Computed properties of W8Ru (I4/mmm)

The starting structure is a calculated one from the Alexandria database (agm003267245).

How was it computed?
We optimised the atoms and lattice with plane-wave r2SCAN in our DFT code, keeping the symmetry. We then ran the hybrid HSE06 (our DFT code) on the result. For comparison we relaxed it with PBEsol (our DFT code).

Computing times, on virtual CPUs of a shared Intel Xeon server
Method | k-points | One run
r2SCAN (our DFT code) | 9×9×9 | 2.7 min on 1 CPU
r2SCAN (VASP) | 9×9×9 | not given
PBEsol (our DFT code) | 9×9×9 | 84 s on 1 CPU
SCAN+rVV10 (VASP) | 9×9×9 | not given
r2SCAN+SOC (our DFT code) | 9×9×9 | 5.3 min on 2 CPUs
HSE06 (our DFT code) | 9×9×9 | 2.4 min on 16 CPUs
One run is the wall time to compute the 9-atom cell from scratch, at fixed geometry with those k-points, plus any analysis of its bands, orbitals and charges, which differs between methods.

HSE06 tends to make a metal's bands too wide and its moments too large, so a GGA is often nearer to measurement. The density of states is a broadened average over interpolated bands, and can be 20% or more from the value at the Fermi level itself.

Where are the atoms?
The crystal is tetragonal (I4/mmm). Its primitive cell in JSON:
{"lattice_angstrom": [[0.0, 0.0, -3.1574], [4.7314, -4.7314, -1.5787], [-4.7314, -4.7314, 1.5787]], "species": ["Ru", "W", "W", "W", "W", "W", "W", "W", "W"], "fractional": [[0.0, 0.0, 0.0], [0.6679, 0.0, 0.3357], [0.3321, 0.0, 0.6643], [0.3321, 0.3357, 0.0], [0.6679, 0.6643, 0.0], [0.6686, 0.3314, 0.6686], [0.3314, 0.6686, 0.3314], [0.0, 0.6686, 0.6686], [0.0, 0.3314, 0.3314]]}

What is known of its stability?
At 0 K, PBEsol finds no imaginary vibration at the zone centre. In r2SCAN it is unstable against its elements.

What does the calculation predict?
Property | Method and value
Formation energy (eV/atom) | r2SCAN gives 0.093, PBEsol gives 0.091
Volume per atom (Å³) | r2SCAN gives 15.71, PBEsol gives 15.49
Bulk modulus (GPa) | PBEsol gives 321
Density of states at E_F (states/eV per atom) | r2SCAN gives 0.71, HSE06 gives 0.53, PBEsol gives 0.80

It has no band gap in r2SCAN, and the states at the Fermi level are mainly W d. It has none in HSE06 either.